Orthorhombic RbMgCuSe2 from first principles

This crystal was built from KMgCuSe2 (P2/c) by replacing K by Rb.

The geometry is from r2SCAN (our DFT code, 500 eV cutoff) under symmetry constraints. Single-point runs followed with the hybrid HSE06 (VASP). Values from PBEsol (our DFT code) and the machine-learned potential MACE-MPA-0 follow a separate relaxation.

Computing times, on virtual CPUs of a shared AMD EPYC server
Method | k-points | One run
r2SCAN (our DFT code) | 3×4×4 | 73 s on 1 CPU
PBEsol (our DFT code) | 3×4×4 | 34 s on 1 CPU
r2SCAN+SOC (our DFT code) | 3×4×4 | 87 s on 2 CPUs
MS-B86bl (VASP) | 3×4×4 | not given
DD-r2SCANH (VASP) | 2×3×2 | not given
HSE06 (VASP) | 3×3×3 | not given
MACE-MPA-0 | n/a | under 1 s on 1 CPU
One run is the wall time to compute the 10-atom cell from scratch, at fixed geometry with those k-points, plus any analysis of its bands, orbitals and charges, which differs between methods. One run of DD-r2SCANH (VASP) leaves out the run for its permittivity. Semilocal runs correct the energies, forces and stresses of HSE06 (VASP) for a coarse k-mesh, and a single run's time leaves them out.

The HSE06 k-mesh is coarse, which can put its gap about 0.05 eV off.

Orthorhombic, Cmme (No. 67), with a = 6.414 Å, b = 14.378 Å, c = 5.899 Å
Mg 4b (1/4, 0, 1/2)
Rb 4g (0, 1/4, 0.231)
Cu 4c (0, 0, 0)
Se 8m (0, 0.1090, 0.723)

Property | Method and value
Band gap (eV) | r2SCAN gives 2.50, HSE06 gives 3.33, PBEsol gives 2.08
Formation energy (eV/atom) | r2SCAN gives −1.089, PBEsol gives −0.891, MACE-MPA-0 gives −0.934
Volume per atom (Å³) | r2SCAN gives 27.20, PBEsol gives 26.22, MACE-MPA-0 gives 28.65
Mean static permittivity | r2SCAN gives 9.2, PBEsol gives 10.4
Bulk modulus (GPa) | PBEsol gives 22, MACE-MPA-0 gives 17
Harmonic-mean electron mass (m_e) | HSE06 gives 0.431
Long-wavelength refractive index | r2SCAN gives 2.10, PBEsol gives 2.25

In r2SCAN the gap is nearly direct; the valence edge is mainly Cu d. Local-orbital LDA in the program CP2K disagrees on the harmonic-mean electron mass, giving 0.283 m_e. Local-orbital LDA in the program SIESTA has no result, as it relaxes the parent to another structure.

At 0 K, r2SCAN finds it unstable, with imaginary vibration at the zone centre (down to 43i cm⁻¹).